Computed properties of Ti4ZrRh (P4/mmm)

This crystal was built from Hf4ZrRh (P4/mmm) by replacing Hf by Ti.

Method
Our DFT code relaxed the cell in r2SCAN, with our DFT code's soft PAW datasets, plane waves to 500 eV, Gaussian smearing of 0.1 eV. A copy was also relaxed with the hybrid HSE06 (our DFT code).

Computing times, on virtual CPUs of a shared AMD EPYC server
Method | k-points | One run
r2SCAN (our DFT code) | 12×12×3 | 34 s on 1 CPU
r2SCAN+SOC (our DFT code) | 12×12×3 | 82 s on 1 CPU
TM (VASP) | 12×12×3 | not given
HSE06 (our DFT code) | 10×10×3 | 40 s on 4 CPUs
HISS (our DFT code) | 10×10×3 | 41 s on 4 CPUs
One run is the wall time to compute the 6-atom cell from scratch, at fixed geometry with those k-points, plus any analysis of its bands, orbitals and charges, which differs between methods.

The plasma energy is the unscreened one, from the bands' slopes on the Fermi surface, which was sampled on a fine grid of its own, and not on the k-mesh. It is not the plasmon's energy, which is shifted by transitions between bands. Among metals that have been measured, Drude fits to optical data mostly come within 10% of such values for simple and noble metals. They are up to about 40% lower for transition metals and their compounds, and lower still for strongly correlated ones. The mean over directions is a root mean square, and can be far from the value in any one direction: here the values in the basal plane and along c differ by a factor of up to 1.7. The resistivity is only the part that phonons cause in a perfect, ordered crystal, by the Boltzmann equation with harmonic phonons and no thermal expansion. In tests, half of 74 compounds measured 1.1 to 2 times r2SCAN's value, or 1.2 to 2.1 times PBEsol's, in part from their defects. A quarter measured more, carbides often several times as much, and a few about a third less than was computed. With a mean free path under about 3 nm a real metal's resistivity begins to saturate. That is left out, and may be why PBEsol puts titanium's and vanadium's about 25% high. Vanadium's is 60% high in r2SCAN, which makes its coupling too strong. The mean over directions is the inverse of the mean conductivity, and is near a polycrystal's value. HSE06 tends to make a metal's bands too wide and its moments too large, so a GGA is often nearer to measurement.

Structure
Tetragonal, P4/mmm (No. 123), with a = 3.037 Å, c = 11.249 Å
Zr 1a (0, 0, 0)
Rh 1d (1/2, 1/2, 1/2)
Ti 2g (0, 0, 0.3584), 2h (1/2, 1/2, 0.1983)

Stability
At 0 K, r2SCAN finds no imaginary vibration in a supercell of 192 atoms.

Properties
Formation energy (eV/atom): r2SCAN gives −0.294, HSE06 gives −0.329
Volume per atom (Å³): r2SCAN gives 17.30, HSE06 gives 17.21
Resistivity from phonons at 300 K (mean over directions), in μΩ cm: r2SCAN gives 40.8
Drude plasma energy (mean over directions), in eV: r2SCAN gives 3.77

It has no band gap in r2SCAN. It has none in HSE06 or HISS either.